Relaxed structures: MgTi2C

In MgTi2C, one C atom in 7 was replaced by N or Si. All runs used one cell of 28 atoms, in which the atoms and the lattice relaxed.

MgTi2C (R-3m), relaxed in HSE06:
{"group": "R-3m", "cell": {"a": 3.071, "c": 22.241}, "sites": [["C", "3b", 0, 0, 0.5], ["Mg", "3a", 0, 0, 0], ["Ti", "6c", 0, 0, 0.2168]]}

N substituting for C in MgTi2C (R-3m), 1 in 7, relaxed in r2SCAN:
{"group": "R-3", "cell": {"a": 8.155, "c": 22.216}, "sites": [["C", "18f", 0.0482, 0.8094, 0.1667], ["Mg", "3a", 0, 0, 0], ["Mg", "18f", 0.0468, 0.8089, 0.6664], ["N", "3b", 0, 0, 0.5], ["Ti", "6c", 0, 0, 0.2173], ["Ti", "18f", 0.0472, 0.811, 0.4499], ["Ti", "18f", 0.048, 0.8099, 0.884]]}

N substituting for C in MgTi2C (R-3m), 1 in 7, relaxed in PBEsol:
{"group": "R-3", "cell": {"a": 8.105, "c": 22.033}, "sites": [["C", "18f", 0.0481, 0.8094, 0.1667], ["Mg", "3a", 0, 0, 0], ["Mg", "18f", 0.0467, 0.8088, 0.6664], ["N", "3b", 0, 0, 0.5], ["Ti", "6c", 0, 0, 0.2173], ["Ti", "18f", 0.0471, 0.8111, 0.4499], ["Ti", "18f", 0.048, 0.8099, 0.884]]}

N substituting for C in MgTi2C (R-3m), 1 in 7, relaxed in HSE06:
{"group": "R-3", "cell": {"a": 8.111, "c": 22.152}, "sites": [["C", "18f", 0.0482, 0.2389, 0.6667], ["Mg", "3b", 0, 0, 0.5], ["Mg", "18f", 0.0468, 0.2379, 0.1663], ["N", "3a", 0, 0, 0], ["Ti", "6c", 0, 0, 0.2829], ["Ti", "18f", 0.0473, 0.2364, 0.9501], ["Ti", "18f", 0.048, 0.2381, 0.3838]]}

Si substituting for C in MgTi2C (R-3m), 1 in 7, relaxed in r2SCAN:
{"group": "R-3", "cell": {"a": 8.332, "c": 22.307}, "sites": [["C", "18f", 0.0449, 0.8101, 0.1665], ["Mg", "3a", 0, 0, 0], ["Mg", "18f", 0.0545, 0.8162, 0.6662], ["Si", "3b", 0, 0, 0.5], ["Ti", "6c", 0, 0, 0.2164], ["Ti", "18f", 0.0473, 0.8097, 0.8835], ["Ti", "18f", 0.0536, 0.7859, 0.4465]]}

Si substituting for C in MgTi2C (R-3m), 1 in 7, relaxed in PBEsol:
{"group": "R-3", "cell": {"a": 8.281, "c": 22.09}, "sites": [["C", "18f", 0.0447, 0.8102, 0.1665], ["Mg", "3a", 0, 0, 0], ["Mg", "18f", 0.0546, 0.8167, 0.6659], ["Si", "3b", 0, 0, 0.5], ["Ti", "6c", 0, 0, 0.2165], ["Ti", "18f", 0.047, 0.8095, 0.8836], ["Ti", "18f", 0.0538, 0.7852, 0.4463]]}

Si substituting for C in MgTi2C (R-3m), 1 in 7, relaxed in HSE06:
{"group": "R-3", "cell": {"a": 8.286, "c": 22.244}, "sites": [["C", "18f", 0.0451, 0.81, 0.1666], ["Mg", "3a", 0, 0, 0], ["Mg", "18f", 0.0539, 0.8153, 0.6664], ["Si", "3b", 0, 0, 0.5], ["Ti", "6c", 0, 0, 0.2162], ["Ti", "18f", 0.0475, 0.81, 0.8834], ["Ti", "18f", 0.0534, 0.7857, 0.4466]]}
